Relaxed structures: GeSe

A uniaxial stress strained a sheet of GeSe along a shortest lattice vector. Positive strain is tensile. The atoms and the rest of the lattice relaxed, so that the only stress is the imposed one.

A sheet of GeSe, +0.75% uniaxial strain along a shortest lattice vector, relaxed in PBEsol (VASP):
4
Lattice="0 -4.044 0 3.9707 0 0 0 0 15.7881" pbc="T T F"
Se 2.978 -2.141 6.569
Ge 0.993 -0.351 6.728
Ge 2.978 -2.373 9.06
Se 0.993 -0.119 9.219

A sheet of GeSe, +1.5% uniaxial strain along a shortest lattice vector, relaxed in PBEsol (VASP):
4
Lattice="0 -4.0235 0 4.0003 0 0 0 0 15.7881" pbc="T T F"
Se 3 -2.134 6.568
Ge 1 -0.345 6.73
Ge 3 -2.357 9.058
Se 1 -0.122 9.22

A sheet of GeSe, +2.25% uniaxial strain along a shortest lattice vector, relaxed in PBEsol (VASP):
4
Lattice="0 -4.0028 0 4.0298 0 0 0 0 15.7881" pbc="T T F"
Se 3.022 -2.127 6.568
Ge 1.007 -0.339 6.732
Ge 3.022 -2.341 9.056
Se 1.007 -0.125 9.22

A sheet of GeSe, +2.25% uniaxial strain along a shortest lattice vector, other dimensions held, relaxed in PBEsol (VASP):
4
Lattice="0 -4.0626 0 4.0298 0 0 0 0 15.7881" pbc="T T F"
Se 3.022 -2.139 6.579
Ge 1.007 -0.364 6.724
Ge 3.022 -2.395 9.064
Se 1.007 -0.108 9.209
